Monoclinic ZnCrF5 from first principles

The starting structure is Materials Project mp-1393890.

Method
VASP relaxed the atoms and the lattice in PBE+U, with PBE PAW potentials (F, Cr_pv, Zn), a 520 eV cutoff, Gaussian smearing of 0.05 eV, U = 3.7 eV on Cr d and 4×3×3 k-points along the computed cell's own vectors. r2SCAN was run once at that geometry, with no U, from the same starting spins. Its potential for Cr has the 3p shell in the core. The spins are collinear and spin–orbit coupling is left out, so no moment has an orbital part. An atom's moment is the part within a sphere round it, so the atoms' moments needn't add up to the cell's. In a test, such moments on V to Ni lay typically 0.2 to 0.4 μB from measured ordered moments. In a test, a search of spin orders like the one below ended with antiparallel spins for three in four known antiferromagnets, and with parallel ones for seven in eight ferromagnets.

Computing times, on virtual CPUs of a shared server
Method | k-points | Work | Runs | Total CPU time
PBE+U (VASP) | 4×3×3 | 1 cell of 28 atoms, relaxed | 10 | 8.6 h
r2SCAN (VASP) | 4×3×3 | 1 cell of 28 atoms, fixed geometry | 1 | 2.1 h
A total includes any relaxation, mostly from another method's geometry, and further runs for band edges, spin states, other properties or references, whose cells and meshes can differ.

The PBE+U formation energy is against the pure elements, each relaxed by the same method but with no U on Cr. It includes the fitted corrections of Wang et al. (2021) that the Materials Project uses: −0.462 eV for each F and −1.999 eV for each Cr. In a test on known compounds, such values lay typically 0.05 eV per atom from measured enthalpies, and over 0.18 in one case of ten. It doesn't show whether the crystal is stable against other compounds.

Results
Property | Method and value
Net spin moment of the 28-atom cell | PBE+U gives 0.00 μB, r2SCAN gives 0.00 μB
Formation energy | PBE+U gives −2.820 eV/atom
Volume | PBE+U gives 13.38 Å³ per atom

In PBE+U the state given has antiparallel spins that cancel, and a gap at the computed k-points. Its spins started with sizes of 4 μB on Cr. The cell was doubled to hold this order. The crystal was first relaxed from a start with parallel spins, and two other patterns of signs were then tried at that geometry. The lower lay 4 meV per atom of Cr below the first state, so it was relaxed in its turn and is the one given. The first had parallel spins, with a net moment of 12.00 μB for this cell. So small a difference leaves the true order open. The relaxation kept the symmetry of the atoms and their starting spins. Any distortions of under 0.02 Å were then averaged out.

Structure
The crystal is monoclinic (C2/c). Its 28-atom cell in POSCAR format:
ZnCrF5
1.0
0 6.5439 0
3.3012 0 -6.8543
-8.4126 0 0.1186
F Cr Zn
20 4 4
Direct
0.5667 0.25 0.5
0.4333 0.75 0.5
0.949 0.1355 0.2537
0.949 0.3645 0.7463
0.2086 0.4723 0.5296
0.2086 0.0277 0.4704
0.7914 0.5277 0.4704
0.7914 0.9723 0.5296
0.051 0.6355 0.2537
0.051 0.8645 0.7463
0.0667 0.25 0
0.9333 0.75 0
0.449 0.1355 0.7537
0.449 0.3645 0.2463
0.7086 0.4723 0.0296
0.7086 0.0277 0.9704
0.2914 0.5277 0.9704
0.2914 0.9723 0.0296
0.551 0.6355 0.7537
0.551 0.8645 0.2463
0 0.5 0
0 0 0
0.5 0.5 0.5
0.5 0 0.5
0.978 0.75 0.5
0.022 0.25 0.5
0.478 0.75 0
0.522 0.25 0

Spin moments in μB, in the same order of atoms:
PBE+U: 0.00 0.00 −0.01 0.01 0.00 0.00 0.00 0.00 0.01 −0.01 0.00 0.00 0.01 −0.01 0.00 0.00 0.00 0.00 −0.01 0.01 2.90 −2.90 −2.90 2.90 0.00 0.00 0.00 0.00
r2SCAN: 0.00 0.00 −0.01 0.01 −0.01 0.01 −0.01 0.01 0.01 −0.01 0.00 0.00 0.01 −0.01 0.01 −0.01 0.01 −0.01 −0.01 0.01 2.86 −2.86 −2.86 2.86 0.00 0.00 0.00 0.00